Crystal record: Eu4PtPd (C2/m)

Eu4PtPd was derived from Ba4PtPd (C2/m) by replacing Ba by Eu.

The geometry is from PBEsol (our DFT code, 420 eV cutoff) under symmetry constraints. Single-point runs followed with LDA+U (VASP; U = 6 eV on Eu f). Values from the hybrid HSE06 (our DFT code) follow a separate relaxation.

Computing times, on virtual CPUs of a shared AMD EPYC server
Method | k-points | One run
PBEsol (our DFT code) | 8×6×8 | 2.1 min on 2 CPUs
LDA+U (VASP) | 8×6×8 | not given
r2SCAN (our DFT code) | 8×6×8 | 70 s on 4 CPUs
HSE06 (our DFT code) | 7×5×7 | 90 s on 16 CPUs
HISS (our DFT code) | 7×5×7 | 79 s on 16 CPUs
One run is the wall time to compute the 6-atom cell from scratch, at fixed geometry with those k-points, plus any analysis of its bands, orbitals and charges, which differs between methods.

PBEsol: Without U the 4f levels lie too near the Fermi level. HSE06: An open 4f shell can settle in one of several states, which need not be the lowest. LDA+U: An open 4f shell can settle in one of several states. HSE06 tends to make a metal's bands too wide and its moments too large, so a GGA is often nearer to measurement. Bulk Eu4PtPd was computed with parallel spins. At its relaxed geometry under PBEsol, the lower of two antiparallel starts ends within 15 meV per magnetic atom, so the true order is left open.

Formation energy (eV/atom): PBEsol gives −0.546, HSE06 gives −0.611
Spin moment per atom (μB): PBEsol gives 4.69, HSE06 gives 4.73, LDA+U gives 4.71
Volume per atom (Å³): PBEsol gives 32.05, HSE06 gives 37.93
Bulk modulus (GPa): PBEsol gives 22

It has no band gap in PBEsol, and the states at the Fermi level are mainly Eu f. It has none in HSE06 or HISS either.

At 0 K, PBEsol finds no imaginary vibration at the zone centre.

The crystal is monoclinic (C2/m). Its primitive cell in POSCAR format:
Eu4PtPd
1.0
-4.144 0 0
0 -3.3737 6.3279
2.072 7.3973 -0.1185
Pd Eu Pt
1 4 1
Direct
0 0 0
0.1226 0.7861 0.2453
0.8774 0.2139 0.7547
0.3767 0.7072 0.7535
0.6233 0.2928 0.2465
0.5 0.5 0